Relaxed structures: Mg6CoNiO8

One point defect at a time was put into Mg6CoNiO8: O vacancy (next to 6 Mg); O vacancy (next to 5 Mg and 1 Ni); Mg vacancy (site 3 of 3). The perfect cell has 32 atoms. Its lattice was held, and the atoms relaxed.

Mg6CoNiO8 (P4/mmm), spin-polarized, relaxed in r2SCAN (VASP):
{"group": "P4/mmm", "cell": {"a": 4.187, "c": 8.442}, "sites": [["Co", "1d", 0.5, 0.5, 0.5], ["Mg", "1a", 0, 0, 0], ["Mg", "1c", 0.5, 0.5, 0], ["Mg", "4i", 0, 0.5, 0.2509], ["Ni", "1b", 0, 0, 0.5], ["O", "2e", 0, 0.5, 0.5], ["O", "2f", 0, 0.5, 0], ["O", "2g", 0, 0, 0.2512], ["O", "2h", 0.5, 0.5, 0.2449]]}

Mg6CoNiO8 (P4/mmm), spin-polarized, relaxed in PBEsol (VASP):
{"group": "P4/mmm", "cell": {"a": 4.184, "c": 8.434}, "sites": [["Co", "1d", 0.5, 0.5, 0.5], ["Mg", "1a", 0, 0, 0], ["Mg", "1c", 0.5, 0.5, 0], ["Mg", "4i", 0, 0.5, 0.2531], ["Ni", "1b", 0, 0, 0.5], ["O", "2e", 0, 0.5, 0.5], ["O", "2f", 0, 0.5, 0], ["O", "2g", 0, 0, 0.2501], ["O", "2h", 0.5, 0.5, 0.2491]]}

A neutral O vacancy (next to 6 Mg) in Mg6CoNiO8 (P4/mmm), 32-atom cell, spin-polarized, relaxed in r2SCAN (VASP):
{"group": "Fmmm", "cell": {"a": 8.374, "b": 8.374, "c": 16.883}, "sites": [["Co", "8c", 0, 0.25, 0.25], ["Mg", "8g", 0.242, 0, 0.5], ["Mg", "8h", 0, 0.2422, 0.5], ["Mg", "8i", 0, 0, 0.1338], ["Mg", "8i", 0, 0, 0.3724], ["Mg", "16j", 0.25, 0.25, 0.1269], ["Ni", "8d", 0.25, 0, 0.25], ["O", "4b", 0, 0, 0.5], ["O", "8e", 0.25, 0.25, 0], ["O", "8f", 0.25, 0.25, 0.25], ["O", "8i", 0, 0, 0.2526], ["O", "16m", 0, 0.2471, 0.1197], ["O", "16n", 0.2482, 0, 0.1229]]}

A neutral O vacancy (next to 6 Mg) in Mg6CoNiO8 (P4/mmm), 32-atom cell, spin-polarized, relaxed in PBEsol (VASP):
{"group": "Fmmm", "cell": {"a": 8.367, "b": 8.367, "c": 16.868}, "sites": [["Co", "8c", 0, 0.25, 0.25], ["Mg", "8g", 0.2428, 0, 0.5], ["Mg", "8h", 0, 0.2429, 0.5], ["Mg", "8i", 0, 0, 0.1342], ["Mg", "8i", 0, 0, 0.372], ["Mg", "16j", 0.25, 0.25, 0.1276], ["Ni", "8d", 0.25, 0, 0.25], ["O", "4b", 0, 0, 0.5], ["O", "8e", 0.25, 0.25, 0], ["O", "8f", 0.25, 0.25, 0.25], ["O", "8i", 0, 0, 0.2527], ["O", "16m", 0, 0.2476, 0.1216], ["O", "16n", 0.2478, 0, 0.1226]]}

A neutral O vacancy (next to 5 Mg and 1 Ni) in Mg6CoNiO8 (P4/mmm), 32-atom cell, spin-polarized, relaxed in r2SCAN (VASP):
{"group": "I4mm", "cell": {"a": 5.921, "c": 16.883}, "sites": [["Co", "4b", 0, 0.5, 0.251], ["Mg", "2a", 0, 0, 0.4998], ["Mg", "2a", 0, 0, 0.9947], ["Mg", "4b", 0, 0.5, 0.0005], ["Mg", "8c", 0.2456, 0.2456, 0.6268], ["Mg", "8c", 0.2468, 0.2468, 0.3735], ["Ni", "2a", 0, 0, 0.2365], ["Ni", "2a", 0, 0, 0.7504], ["O", "2a", 0, 0, 0.3788], ["O", "2a", 0, 0, 0.6252], ["O", "2a", 0, 0, 0.874], ["O", "4b", 0, 0.5, 0.1229], ["O", "4b", 0, 0.5, 0.3787], ["O", "8c", 0.2479, 0.2479, 0.002], ["O", "8c", 0.2494, 0.2494, 0.75]]}

A neutral O vacancy (next to 5 Mg and 1 Ni) in Mg6CoNiO8 (P4/mmm), 32-atom cell, spin-polarized, relaxed in PBEsol (VASP) (doubtful):
{"group": "I4mm", "cell": {"a": 5.917, "c": 16.868}, "sites": [["Co", "4b", 0, 0.5, 0.2512], ["Mg", "2a", 0, 0, 0.5002], ["Mg", "2a", 0, 0, 0.9925], ["Mg", "4b", 0, 0.5, 0.0008], ["Mg", "8c", 0.2437, 0.2437, 0.6286], ["Mg", "8c", 0.2465, 0.2465, 0.3713], ["Ni", "2a", 0, 0, 0.2391], ["Ni", "2a", 0, 0, 0.7506], ["O", "2a", 0, 0, 0.3797], ["O", "2a", 0, 0, 0.6259], ["O", "2a", 0, 0, 0.8721], ["O", "4b", 0, 0.5, 0.1238], ["O", "4b", 0, 0.5, 0.3783], ["O", "8c", 0.2429, 0.2429, 0.2487], ["O", "8c", 0.2465, 0.2465, 0.0031]]}

A neutral Mg vacancy (site 3 of 3) in Mg6CoNiO8 (P4/mmm), 32-atom cell, spin-polarized, relaxed in r2SCAN (VASP):
31
Lattice="-4.1868 4.1868 0 -4.1868 -4.1868 0 4.1868 0 8.4416" pbc="T T T"
O -6.28 0 0.02
O -2.093 0 0.02
Mg -4.187 -4.133 0.078
Mg -6.219 -2.093 0.06
Mg -2.154 -2.093 0.06
Mg -4.187 -0.054 0.078
O 0 -0.109 2.14
Mg -6.28 0 2.131
Mg -2.093 0 2.131
O -4.187 0.109 2.14
Mg -4.187 2.093 2.129
O -2.027 -2.093 2.238
O -2.16 2.093 2.238
Co -2.171 -2.093 4.113
Co -2.016 2.093 4.113
O 0 -2.093 4.238
O -6.28 0 4.215
Ni -4.187 -0.022 4.169
O -2.093 0 4.215
Ni 0 0.022 4.169
O 0 2.093 4.323
O -2.099 -2.093 6.221
O -2.088 2.093 6.221
Mg 0 -2.093 6.276
O -4.187 -0.011 6.298
Mg -2.093 0 6.314
O 0 0.011 6.298
Mg 2.093 0 6.314
Mg 0 2.093 6.369
O 0 -2.093 8.282
O 0 2.093 8.438

A neutral Mg vacancy (site 3 of 3) in Mg6CoNiO8 (P4/mmm), 32-atom cell, spin-polarized, relaxed in PBEsol (VASP) (doubtful):
31
Lattice="-4.1837 4.1837 0 -4.1837 -4.1837 0 4.1837 0 8.4339" pbc="T T T"
O -6.276 0 0.007
O -2.092 0 0.007
Mg -2.149 -2.092 0.125
Mg -4.184 -0.057 0.127
Mg 0 0.057 0.127
Mg -2.035 2.092 0.125
O -2.021 -2.092 2.227
O 0 -0.085 2.217
Mg -6.276 0 2.186
Mg -2.092 0 2.186
O -4.184 0.085 2.217
Mg -4.184 2.092 2.192
O -2.163 2.092 2.227
Co -2.182 -2.092 4.156
O 0 -2.092 4.225
O -6.276 0 4.212
Ni -4.184 -0.037 4.165
O -2.092 0 4.212
Ni 0 0.037 4.165
Co -2.002 2.092 4.156
O 0 2.092 4.238
O -2.109 -2.092 6.165
Mg 0 -2.092 6.233
O -4.184 -0.016 6.17
O 0 0.016 6.17
O -2.075 2.092 6.165
Mg -2.092 0 6.274
Mg 2.092 0 6.274
Mg 0 2.092 6.321
O 0 -2.092 8.243
O 0 2.092 8.425
